Relaxed structures: SrTiO3

The amount of V in SrTiO3 was varied, by putting it in place of one Ti atom in cells of 40 and 20 atoms. In each cell the atoms and the lattice relaxed.

V substituting for Ti in SrTiO3 (Pm-3m), 12.5% V, spin-polarized, relaxed in PBEsol (Quantum ESPRESSO):
{"group": "Pm-3m", "cell": {"a": 7.767}, "sites": [["O", "6e", 0, 0, 0.2455], ["O", "6f", 0.2499, 0.5, 0.5], ["O", "12h", 0, 0.2496, 0.5], ["Sr", "8g", 0.2497, 0.2497, 0.2497], ["Ti", "1b", 0.5, 0.5, 0.5], ["Ti", "3c", 0, 0.5, 0.5], ["Ti", "3d", 0, 0, 0.5], ["V", "1a", 0, 0, 0]]}

V substituting for Ti in SrTiO3 (Pm-3m), 25% V, spin-polarized, relaxed in PBEsol (Quantum ESPRESSO):
{"group": "Im-3m", "cell": {"a": 7.748}, "sites": [["O", "12d", 0, 0.25, 0.5], ["O", "12e", 0, 0, 0.2458], ["Sr", "8c", 0.25, 0.25, 0.25], ["Ti", "6b", 0, 0, 0.5], ["V", "2a", 0, 0, 0]]}
